Computed properties of Na2ZnSnSe2S2 (C2)

This crystal was built from Ag2ZnSnS4 (I-42m) by replacing Ag by Na, then replacing 50% of the S by Se in an ordered pattern.

Structure relaxed by r2SCAN in our DFT code. Also run on that structure: the hybrid HSE06 (VASP). Relaxed separately: PBEsol (our DFT code).

Computing times, on virtual CPUs of a shared AMD EPYC server
Method | k-points | One run
r2SCAN (our DFT code) | 5×5×5 | 2.8 min on 1 CPU
PBEsol (our DFT code) | 5×5×5 | 85 s on 1 CPU
r2SCAN+D3(BJ) (VASP) | 5×5×5 | not given
TASK (VASP) | 5×5×5 | not given
N12-SX (VASP) | 3×3×3 | not given
HSE06 (VASP) | 3×3×3 | not given
One run is the wall time to compute the 8-atom cell from scratch, at fixed geometry with those k-points, plus any analysis of its bands, orbitals and charges, which differs between methods.

The formation energy's elemental references include the S8 molecule.

Property | Method and value
Band gap (eV) | r2SCAN gives 1.48, HSE06 gives 2.13, PBEsol gives 0.96
Formation energy (eV/atom) | r2SCAN gives −0.911, PBEsol gives −0.735
Volume per atom (Å³) | r2SCAN gives 26.55, PBEsol gives 26.15
Mean static permittivity | r2SCAN gives 7.4
Bulk modulus (GPa) | PBEsol gives 28
Harmonic-mean electron mass (m_e) | r2SCAN gives 0.241, PBEsol gives 0.198

In r2SCAN the gap is indirect; the valence edge is mainly Se p and S p. TASK in the program VASP disagrees on the harmonic-mean electron mass, giving 0.390 m_e.

At 0 K, r2SCAN finds no imaginary vibration at the zone centre.

The crystal is monoclinic (C2). Its primitive cell in JSON:
{"lattice_angstrom": [[-5.6528, 0.0, 0.0], [0.0, 5.5681, -0.0495], [2.8264, -2.7251, -6.7231]], "species": ["Se", "Se", "S", "S", "Zn", "Na", "Na", "Sn"], "fractional": [[0.6465, 0.6515, 0.779], [0.8676, 0.3485, 0.221], [0.351, 0.8513, 0.206], [0.145, 0.1487, 0.794], [0.0171, 0.0, 0.0], [0.2381, 0.7753, 0.4988], [0.7392, 0.2247, 0.5012], [0.4954, 0.5, 0.0]]}